Relaxed structures: In5GaP6

One point defect at a time was put into In5GaP6: P vacancy (site 1 of 3); Ga-on-In antisite (site 1 of 3). The perfect cell has 24 atoms. Its lattice was held, and the atoms relaxed.

A neutral P vacancy (site 1 of 3) in In5GaP6 (P-4m2), 24-atom cell, relaxed in PBEsol (VASP):
23
Lattice="-4.1024 4.1024 0 -4.1024 -4.1024 0 4.1024 0 17.4423" pbc="T T T"
Ga -6.036 2.051 0.155
Ga -2.169 2.051 0.155
P -4.102 2.051 1.472
In -4.102 -0.348 2.571
In 0 0.348 2.571
P -6.154 0 4.104
P -2.051 0 4.104
In -1.981 -2.051 5.622
In -2.121 2.051 5.622
P -4.102 -2.051 7.107
P -4.102 2.051 7.212
In -4.102 -0.035 8.673
In 0 0.035 8.673
P -2.051 0 10.205
P 2.051 0 10.205
In -2.042 -2.051 11.719
In -2.06 2.051 11.719
P 0 -2.051 13.257
P 0 2.051 13.25
In -4.102 -0.006 14.771
In 0 0.006 14.771
P -2.051 0 16.331
P 2.051 0 16.331

A neutral Ga-on-In antisite (site 1 of 3) in In5GaP6 (P-4m2), 24-atom cell, relaxed in PBEsol (VASP):
24
Lattice="-4.1024 4.1024 0 -4.1024 -4.1024 0 4.1024 0 17.4423" pbc="T T T"
P -4.102 -2.075 1.207
P -4.102 2.075 1.207
In -4.102 0 2.7
In 0 0 2.751
P -6.14 0 4.233
P -2.065 0 4.233
In -2.051 -2.051 5.743
In -2.051 2.051 5.743
P -4.102 -2.065 7.252
P -4.102 2.065 7.252
In -4.102 0 8.737
In 0 0 8.785
P -2.073 0 10.27
P 2.073 0 10.27
In -2.051 -2.051 11.778
In -2.051 2.051 11.778
P 0 -1.946 13.291
P 0 1.946 13.291
In -4.102 0 14.669
Ga 0 0 14.686
P -1.96 0 16.075
P 1.96 0 16.075
Ga -2.051 -2.051 17.364
Ga -2.051 2.051 17.364
